Relaxed structures: InGaS3

In InGaS3, every S atom was replaced by O or Te. Each began in the structure of InGaS3, and the atoms and the lattice relaxed within its symmetry.

InGaS3 (Cmc21), relaxed in HSE06+D3 (VASP):
{"group": "Cmc2_1", "cell": {"a": 3.761, "b": 19.507, "c": 6.151}, "sites": [["Ga", "4a", 0, 0.3837, 0.9447], ["In", "4a", 0, 0.1679, 0.0003], ["S", "4a", 0, 0.0676, 0.2936], ["S", "4a", 0, 0.2796, 0.7599], ["S", "4a", 0, 0.3942, 0.3059]]}

InGaO3 (Cmc21), relaxed in HSE06+D3 (VASP):
{"group": "Cmc2_1", "cell": {"a": 3.249, "b": 15.187, "c": 5.156}, "sites": [["Ga", "4a", 0, 0.4032, 0.5521], ["In", "4a", 0, 0.1719, 0.5039], ["O", "4a", 0, 0.0657, 0.1966], ["O", "4a", 0, 0.29, 0.7357], ["O", "4a", 0, 0.3838, 0.2073]]}

InGaO3 (Cmc21), relaxed in rev-vdW-DF2 (VASP):
{"group": "Cmc2_1", "cell": {"a": 3.291, "b": 14.863, "c": 5.193}, "sites": [["Ga", "4a", 0, 0.4089, 0.9485], ["In", "4a", 0, 0.17, 0.9955], ["O", "4a", 0, 0.0604, 0.2999], ["O", "4a", 0, 0.2914, 0.7647], ["O", "4a", 0, 0.3898, 0.2958]]}

InGaTe3 (Cmc21), relaxed in HSE06+D3 (VASP):
{"group": "Cmc2_1", "cell": {"a": 4.229, "b": 21.979, "c": 6.953}, "sites": [["Ga", "4a", 0, 0.3807, 0.5579], ["In", "4a", 0, 0.1651, 0.4937], ["Te", "4a", 0, 0.0631, 0.2077], ["Te", "4a", 0, 0.2762, 0.7459], ["Te", "4a", 0, 0.3989, 0.1904]]}
